Tetragonal HoNi9Si2 from first principles

The starting structure is that of NdNi9Si2 (I41/amd), with Nd replaced by Ho.

Method
VASP relaxed the atoms and the lattice in PBE, with PBE PAW potentials (Si, Ni_pv, Ho_3), a 520 eV cutoff, Gaussian smearing of 0.1 eV and 5×5×5 k-points along the computed cell's own vectors. The spins are collinear and spin–orbit coupling is left out, so no moment has an orbital part. An atom's moment is the part within a sphere round it, so the atoms' moments needn't add up to the cell's.

Computing times, on virtual CPUs of a shared Intel Xeon server
Method | k-points | Work | Runs | Total CPU time
PBE (VASP) | 5×5×5 | 1 cell of 24 atoms, relaxed | 2 | 97 min
A total includes any relaxation, mostly from another method's geometry, and further runs for band edges, spin states, other properties or references, whose cells and meshes can differ.

The 4f electrons of Ho are frozen in the core, as in Ho³⁺, so no computed moment includes theirs. By Hund's rules the free ion has 10 μB, from spin and orbit together, and a crystal's field can lower that. The PBE formation energy is against the pure elements, each relaxed by the same method, and has no fitted corrections. In a test on known compounds, such values lay typically 0.05 eV per atom from measured enthalpies, and over 0.18 in one case of ten. It doesn't show whether the crystal is stable against other compounds.

Results
Net spin moment of the 24-atom cell, without the 4f electrons of Ho: PBE gives 0.00 μB
Formation energy: PBE gives −0.486 eV/atom
Volume: PBE gives 12.15 Å³ per atom

In PBE the state given has no atom with a moment of 0.1 μB or more, and no gap or one of under 0.1 eV. Its spins started with sizes of 1.5 μB on Ni. The crystal was relaxed from a start with parallel spins. No antiparallel start was tried, and one might keep its moments. The relaxation kept the symmetry of the atoms and their starting spins. Any distortions of under 0.02 Å were then averaged out.

Structure
The crystal is tetragonal, I41/amd (No. 141, origin choice 1), with a = 9.743 Å, c = 6.142 Å. These and the sites are of the conventional cell, and the computed one has 24 atoms.

Element | Site | Position | Spin moment in PBE, without the 4f electrons of Ho (μB)
Si | 8c | 0, 1/4, 0.1250 | 0.00
Ni | 4a | 0, 0, 0 | 0.00
Ni | 32i | 0.2026, 0.1237, 0.1901 | 0.00
Ho | 4b | 0, 0, 1/2 | 0.00